Relaxed structures: Hf2NbSe3Te3

Biaxial strain was applied to Hf2NbSe3Te3 in the (0001) plane. Positive strain is tensile. Indices refer to the conventional cell of the ordered crystal (P3m1). The atoms and the rest of the lattice relaxed, so that the only stress is the imposed one.

Hf2NbSe3Te3 (P3m1), -2% biaxial strain in the (0001) plane, relaxed in r2SCAN+rVV10 (VASP):
{"group": "P3m1", "cell": {"a": 3.681, "c": 19.838}, "sites": [["Hf", "1a", 0, 0, 0.0007], ["Hf", "1a", 0, 0, 0.6653], ["Nb", "1a", 0, 0, 0.3285], ["Se", "1b", "1/3", "2/3", 0.7454], ["Se", "1c", "2/3", "1/3", 0.2514], ["Se", "1c", "2/3", "1/3", 0.5852], ["Te", "1b", "1/3", "2/3", 0.0952], ["Te", "1b", "1/3", "2/3", 0.4221], ["Te", "1c", "2/3", "1/3", 0.9063]]}

Hf2NbSe3Te3 (P3m1), -2% biaxial strain in the (0001) plane, relaxed in rev-vdW-DF2 (VASP):
{"group": "P3m1", "cell": {"a": 3.655, "c": 19.634}, "sites": [["Hf", "1a", 0, 0, 0.0005], ["Hf", "1a", 0, 0, 0.6651], ["Nb", "1a", 0, 0, 0.3288], ["Se", "1b", "1/3", "2/3", 0.7477], ["Se", "1c", "2/3", "1/3", 0.2494], ["Se", "1c", "2/3", "1/3", 0.5826], ["Te", "1b", "1/3", "2/3", 0.0979], ["Te", "1b", "1/3", "2/3", 0.4245], ["Te", "1c", "2/3", "1/3", 0.9035]]}

Hf2NbSe3Te3 (P3m1), -1% biaxial strain in the (0001) plane, relaxed in r2SCAN+rVV10 (VASP):
{"group": "P3m1", "cell": {"a": 3.718, "c": 19.748}, "sites": [["Hf", "1a", 0, 0, 0.0008], ["Hf", "1a", 0, 0, 0.6651], ["Nb", "1a", 0, 0, 0.3285], ["Se", "1b", "1/3", "2/3", 0.7448], ["Se", "1c", "2/3", "1/3", 0.2518], ["Se", "1c", "2/3", "1/3", 0.5855], ["Te", "1b", "1/3", "2/3", 0.095], ["Te", "1b", "1/3", "2/3", 0.4217], ["Te", "1c", "2/3", "1/3", 0.9068]]}

Hf2NbSe3Te3 (P3m1), -1% biaxial strain in the (0001) plane, relaxed in rev-vdW-DF2 (VASP):
{"group": "P3m1", "cell": {"a": 3.692, "c": 19.536}, "sites": [["Hf", "1a", 0, 0, 0.0007], ["Hf", "1a", 0, 0, 0.665], ["Nb", "1a", 0, 0, 0.3286], ["Se", "1b", "1/3", "2/3", 0.7472], ["Se", "1c", "2/3", "1/3", 0.2497], ["Se", "1c", "2/3", "1/3", 0.5829], ["Te", "1b", "1/3", "2/3", 0.0976], ["Te", "1b", "1/3", "2/3", 0.424], ["Te", "1c", "2/3", "1/3", 0.9042]]}

Hf2NbSe3Te3 (P3m1), +1% biaxial strain in the (0001) plane, relaxed in r2SCAN+rVV10 (VASP):
{"group": "P3m1", "cell": {"a": 3.793, "c": 19.547}, "sites": [["Hf", "1a", 0, 0, 0.0011], ["Hf", "1a", 0, 0, 0.6647], ["Nb", "1a", 0, 0, 0.3285], ["Se", "1b", "1/3", "2/3", 0.7435], ["Se", "1c", "2/3", "1/3", 0.2528], ["Se", "1c", "2/3", "1/3", 0.586], ["Te", "1b", "1/3", "2/3", 0.0947], ["Te", "1b", "1/3", "2/3", 0.4211], ["Te", "1c", "2/3", "1/3", 0.9076]]}

Hf2NbSe3Te3 (P3m1), +1% biaxial strain in the (0001) plane, relaxed in rev-vdW-DF2 (VASP):
{"group": "P3m1", "cell": {"a": 3.766, "c": 19.353}, "sites": [["Hf", "1a", 0, 0, 0.001], ["Hf", "1a", 0, 0, 0.6647], ["Nb", "1a", 0, 0, 0.3286], ["Se", "1b", "1/3", "2/3", 0.7459], ["Se", "1c", "2/3", "1/3", 0.2507], ["Se", "1c", "2/3", "1/3", 0.5834], ["Te", "1b", "1/3", "2/3", 0.097], ["Te", "1b", "1/3", "2/3", 0.4234], ["Te", "1c", "2/3", "1/3", 0.9053]]}

Hf2NbSe3Te3 (P3m1), +2% biaxial strain in the (0001) plane, relaxed in r2SCAN+rVV10 (VASP):
{"group": "P3m1", "cell": {"a": 3.831, "c": 19.432}, "sites": [["Hf", "1a", 0, 0, 0.0013], ["Hf", "1a", 0, 0, 0.6646], ["Nb", "1a", 0, 0, 0.3284], ["Se", "1b", "1/3", "2/3", 0.743], ["Se", "1c", "2/3", "1/3", 0.2531], ["Se", "1c", "2/3", "1/3", 0.5862], ["Te", "1b", "1/3", "2/3", 0.0944], ["Te", "1b", "1/3", "2/3", 0.4207], ["Te", "1c", "2/3", "1/3", 0.9082]]}

Hf2NbSe3Te3 (P3m1), +2% biaxial strain in the (0001) plane, relaxed in rev-vdW-DF2 (VASP):
{"group": "P3m1", "cell": {"a": 3.804, "c": 19.264}, "sites": [["Hf", "1a", 0, 0, 0.0011], ["Hf", "1a", 0, 0, 0.6645], ["Nb", "1a", 0, 0, 0.3286], ["Se", "1b", "1/3", "2/3", 0.7453], ["Se", "1c", "2/3", "1/3", 0.2513], ["Se", "1c", "2/3", "1/3", 0.5837], ["Te", "1b", "1/3", "2/3", 0.0967], ["Te", "1b", "1/3", "2/3", 0.4231], ["Te", "1c", "2/3", "1/3", 0.9057]]}

Hf2NbSe3Te3 (P3m1), +2% biaxial strain in the (0001) plane, other dimensions held, relaxed in r2SCAN+rVV10 (VASP):
{"group": "P3m1", "cell": {"a": 3.831, "c": 19.652}, "sites": [["Hf", "1a", 0, 0, 0.0014], ["Hf", "1a", 0, 0, 0.6647], ["Nb", "1a", 0, 0, 0.3282], ["Se", "1b", "1/3", "2/3", 0.7423], ["Se", "1c", "2/3", "1/3", 0.2537], ["Se", "1c", "2/3", "1/3", 0.5871], ["Te", "1b", "1/3", "2/3", 0.0936], ["Te", "1b", "1/3", "2/3", 0.4197], ["Te", "1c", "2/3", "1/3", 0.9092]]}

Hf2NbSe3Te3 (P3m1), +2% biaxial strain in the (0001) plane, other dimensions held, relaxed in rev-vdW-DF2 (VASP):
{"group": "P3m1", "cell": {"a": 3.804, "c": 19.44}, "sites": [["Hf", "1a", 0, 0, 0.0011], ["Hf", "1a", 0, 0, 0.6647], ["Nb", "1a", 0, 0, 0.3284], ["Se", "1b", "1/3", "2/3", 0.7448], ["Se", "1c", "2/3", "1/3", 0.2517], ["Se", "1c", "2/3", "1/3", 0.5846], ["Te", "1b", "1/3", "2/3", 0.096], ["Te", "1b", "1/3", "2/3", 0.4222], ["Te", "1c", "2/3", "1/3", 0.9065]]}
